Relaxed structures: Ga7As6Sb

Biaxial strain was applied to Ga7As6Sb in the (0001) plane. Positive strain is tensile. Indices refer to the conventional cell of the ordered crystal (R3m). On the cubic axes of the simpler crystal in which As and Sb aren't told apart, (0001) is of the type {111}. The atoms and the rest of the lattice relaxed, so that the only stress is the imposed one.

Ga7As6Sb (R3m), relaxed in BEEF-vdW (VASP):
{"group": "R3m", "cell": {"a": 4.137, "c": 70.978}, "sites": [["As", "3a", 0, 0, 0.0378], ["As", "3a", 0, 0, 0.1781], ["As", "3a", 0, 0, 0.4647], ["As", "3a", 0, 0, 0.6051], ["As", "3a", 0, 0, 0.7512], ["As", "3a", 0, 0, 0.8916], ["Ga", "3a", 0, 0, 0.0027], ["Ga", "3a", 0, 0, 0.1428], ["Ga", "3a", 0, 0, 0.2833], ["Ga", "3a", 0, 0, 0.4294], ["Ga", "3a", 0, 0, 0.5697], ["Ga", "3a", 0, 0, 0.716], ["Ga", "3a", 0, 0, 0.8563], ["Sb", "3a", 0, 0, 0.3213]]}

Ga7As6Sb (R3m), +1% biaxial strain in the (0001) plane, relaxed in r2SCAN (VASP):
{"group": "R3m", "cell": {"a": 4.097, "c": 69.271}, "sites": [["As", "3a", 0, 0, 0.1083], ["As", "3a", 0, 0, 0.2487], ["As", "3a", 0, 0, 0.3948], ["As", "3a", 0, 0, 0.5352], ["As", "3a", 0, 0, 0.8218], ["As", "3a", 0, 0, 0.9622], ["Ga", "3a", 0, 0, 0.1438], ["Ga", "3a", 0, 0, 0.2841], ["Ga", "3a", 0, 0, 0.4303], ["Ga", "3a", 0, 0, 0.5707], ["Ga", "3a", 0, 0, 0.7168], ["Ga", "3a", 0, 0, 0.8572], ["Ga", "3a", 0, 0, 0.9975], ["Sb", "3a", 0, 0, 0.6786]]}

Ga7As6Sb (R3m), +1% biaxial strain in the (0001) plane, relaxed in PBEsol (VASP):
{"group": "R3m", "cell": {"a": 4.091, "c": 69.161}, "sites": [["As", "3a", 0, 0, 0.1083], ["As", "3a", 0, 0, 0.2487], ["As", "3a", 0, 0, 0.3948], ["As", "3a", 0, 0, 0.5352], ["As", "3a", 0, 0, 0.8217], ["As", "3a", 0, 0, 0.9621], ["Ga", "3a", 0, 0, 0.1438], ["Ga", "3a", 0, 0, 0.2842], ["Ga", "3a", 0, 0, 0.4303], ["Ga", "3a", 0, 0, 0.5707], ["Ga", "3a", 0, 0, 0.7168], ["Ga", "3a", 0, 0, 0.8572], ["Ga", "3a", 0, 0, 0.9974], ["Sb", "3a", 0, 0, 0.6787]]}

Ga7As6Sb (R3m), +1% biaxial strain in the (0001) plane, relaxed in BEEF-vdW (VASP):
{"group": "R3m", "cell": {"a": 4.179, "c": 70.692}, "sites": [["As", "3a", 0, 0, 0.1083], ["As", "3a", 0, 0, 0.2487], ["As", "3a", 0, 0, 0.3948], ["As", "3a", 0, 0, 0.5352], ["As", "3a", 0, 0, 0.8218], ["As", "3a", 0, 0, 0.9622], ["Ga", "3a", 0, 0, 0.1438], ["Ga", "3a", 0, 0, 0.2841], ["Ga", "3a", 0, 0, 0.4303], ["Ga", "3a", 0, 0, 0.5707], ["Ga", "3a", 0, 0, 0.7168], ["Ga", "3a", 0, 0, 0.8572], ["Ga", "3a", 0, 0, 0.9975], ["Sb", "3a", 0, 0, 0.6786]]}

Ga7As6Sb (R3m), +2% biaxial strain in the (0001) plane, relaxed in r2SCAN (VASP):
{"group": "R3m", "cell": {"a": 4.137, "c": 68.99}, "sites": [["As", "3a", 0, 0, 0.0379], ["As", "3a", 0, 0, 0.1783], ["As", "3a", 0, 0, 0.4649], ["As", "3a", 0, 0, 0.6053], ["As", "3a", 0, 0, 0.7514], ["As", "3a", 0, 0, 0.8918], ["Ga", "3a", 0, 0, 0.0024], ["Ga", "3a", 0, 0, 0.1427], ["Ga", "3a", 0, 0, 0.2831], ["Ga", "3a", 0, 0, 0.4292], ["Ga", "3a", 0, 0, 0.5696], ["Ga", "3a", 0, 0, 0.7158], ["Ga", "3a", 0, 0, 0.8561], ["Sb", "3a", 0, 0, 0.3215]]}

Ga7As6Sb (R3m), +2% biaxial strain in the (0001) plane, relaxed in PBEsol (VASP):
{"group": "R3m", "cell": {"a": 4.132, "c": 68.837}, "sites": [["As", "3a", 0, 0, 0.038], ["As", "3a", 0, 0, 0.1784], ["As", "3a", 0, 0, 0.4649], ["As", "3a", 0, 0, 0.6053], ["As", "3a", 0, 0, 0.7515], ["As", "3a", 0, 0, 0.8918], ["Ga", "3a", 0, 0, 0.0025], ["Ga", "3a", 0, 0, 0.1427], ["Ga", "3a", 0, 0, 0.283], ["Ga", "3a", 0, 0, 0.4293], ["Ga", "3a", 0, 0, 0.5695], ["Ga", "3a", 0, 0, 0.7158], ["Ga", "3a", 0, 0, 0.8561], ["Sb", "3a", 0, 0, 0.3214]]}

Ga7As6Sb (R3m), +2% biaxial strain in the (0001) plane, relaxed in BEEF-vdW (VASP):
{"group": "R3m", "cell": {"a": 4.22, "c": 70.402}, "sites": [["As", "3a", 0, 0, 0.0379], ["As", "3a", 0, 0, 0.1783], ["As", "3a", 0, 0, 0.4649], ["As", "3a", 0, 0, 0.6053], ["As", "3a", 0, 0, 0.7514], ["As", "3a", 0, 0, 0.8918], ["Ga", "3a", 0, 0, 0.0024], ["Ga", "3a", 0, 0, 0.1427], ["Ga", "3a", 0, 0, 0.2831], ["Ga", "3a", 0, 0, 0.4293], ["Ga", "3a", 0, 0, 0.5696], ["Ga", "3a", 0, 0, 0.7158], ["Ga", "3a", 0, 0, 0.8562], ["Sb", "3a", 0, 0, 0.3215]]}

Ga7As6Sb (R3m), +3% biaxial strain in the (0001) plane, relaxed in r2SCAN (VASP):
{"group": "R3m", "cell": {"a": 4.178, "c": 68.717}, "sites": [["As", "3a", 0, 0, 0.1081], ["As", "3a", 0, 0, 0.2486], ["As", "3a", 0, 0, 0.3946], ["As", "3a", 0, 0, 0.5351], ["As", "3a", 0, 0, 0.8216], ["As", "3a", 0, 0, 0.9621], ["Ga", "3a", 0, 0, 0.1439], ["Ga", "3a", 0, 0, 0.2844], ["Ga", "3a", 0, 0, 0.4304], ["Ga", "3a", 0, 0, 0.5709], ["Ga", "3a", 0, 0, 0.7169], ["Ga", "3a", 0, 0, 0.8574], ["Ga", "3a", 0, 0, 0.9977], ["Sb", "3a", 0, 0, 0.6783]]}

Ga7As6Sb (R3m), +3% biaxial strain in the (0001) plane, relaxed in PBEsol (VASP):
{"group": "R3m", "cell": {"a": 4.172, "c": 68.507}, "sites": [["As", "3a", 0, 0, 0.1081], ["As", "3a", 0, 0, 0.2484], ["As", "3a", 0, 0, 0.3947], ["As", "3a", 0, 0, 0.535], ["As", "3a", 0, 0, 0.8215], ["As", "3a", 0, 0, 0.9619], ["Ga", "3a", 0, 0, 0.144], ["Ga", "3a", 0, 0, 0.2843], ["Ga", "3a", 0, 0, 0.4306], ["Ga", "3a", 0, 0, 0.5708], ["Ga", "3a", 0, 0, 0.7171], ["Ga", "3a", 0, 0, 0.8574], ["Ga", "3a", 0, 0, 0.9976], ["Sb", "3a", 0, 0, 0.6785]]}

Ga7As6Sb (R3m), +3% biaxial strain in the (0001) plane, relaxed in BEEF-vdW (VASP):
{"group": "R3m", "cell": {"a": 4.261, "c": 70.111}, "sites": [["As", "3a", 0, 0, 0.0379], ["As", "3a", 0, 0, 0.1784], ["As", "3a", 0, 0, 0.465], ["As", "3a", 0, 0, 0.6053], ["As", "3a", 0, 0, 0.7515], ["As", "3a", 0, 0, 0.8919], ["Ga", "3a", 0, 0, 0.0024], ["Ga", "3a", 0, 0, 0.1426], ["Ga", "3a", 0, 0, 0.2829], ["Ga", "3a", 0, 0, 0.4293], ["Ga", "3a", 0, 0, 0.5694], ["Ga", "3a", 0, 0, 0.7158], ["Ga", "3a", 0, 0, 0.856], ["Sb", "3a", 0, 0, 0.3216]]}

Ga7As6Sb (R3m), +3% biaxial strain in the (0001) plane, other dimensions held, relaxed in r2SCAN (VASP):
{"group": "R3m", "cell": {"a": 4.178, "c": 69.562}, "sites": [["As", "3a", 0, 0, 0.1082], ["As", "3a", 0, 0, 0.2487], ["As", "3a", 0, 0, 0.3947], ["As", "3a", 0, 0, 0.5352], ["As", "3a", 0, 0, 0.8217], ["As", "3a", 0, 0, 0.9622], ["Ga", "3a", 0, 0, 0.1438], ["Ga", "3a", 0, 0, 0.2843], ["Ga", "3a", 0, 0, 0.4303], ["Ga", "3a", 0, 0, 0.5708], ["Ga", "3a", 0, 0, 0.7168], ["Ga", "3a", 0, 0, 0.8573], ["Ga", "3a", 0, 0, 0.9977], ["Sb", "3a", 0, 0, 0.6784]]}

Ga7As6Sb (R3m), +3% biaxial strain in the (0001) plane, other dimensions held, relaxed in PBEsol (VASP):
{"group": "R3m", "cell": {"a": 4.172, "c": 69.477}, "sites": [["As", "3a", 0, 0, 0.1082], ["As", "3a", 0, 0, 0.2486], ["As", "3a", 0, 0, 0.3948], ["As", "3a", 0, 0, 0.5351], ["As", "3a", 0, 0, 0.8216], ["As", "3a", 0, 0, 0.9621], ["Ga", "3a", 0, 0, 0.1439], ["Ga", "3a", 0, 0, 0.2842], ["Ga", "3a", 0, 0, 0.4305], ["Ga", "3a", 0, 0, 0.5707], ["Ga", "3a", 0, 0, 0.717], ["Ga", "3a", 0, 0, 0.8573], ["Ga", "3a", 0, 0, 0.9975], ["Sb", "3a", 0, 0, 0.6785]]}

Ga7As6Sb (R3m), +3% biaxial strain in the (0001) plane, other dimensions held, relaxed in BEEF-vdW (VASP):
{"group": "R3m", "cell": {"a": 4.261, "c": 70.977}, "sites": [["As", "3a", 0, 0, 0.0378], ["As", "3a", 0, 0, 0.1783], ["As", "3a", 0, 0, 0.4648], ["As", "3a", 0, 0, 0.6052], ["As", "3a", 0, 0, 0.7514], ["As", "3a", 0, 0, 0.8918], ["Ga", "3a", 0, 0, 0.0024], ["Ga", "3a", 0, 0, 0.1427], ["Ga", "3a", 0, 0, 0.2831], ["Ga", "3a", 0, 0, 0.4293], ["Ga", "3a", 0, 0, 0.5696], ["Ga", "3a", 0, 0, 0.7158], ["Ga", "3a", 0, 0, 0.8562], ["Sb", "3a", 0, 0, 0.3215]]}
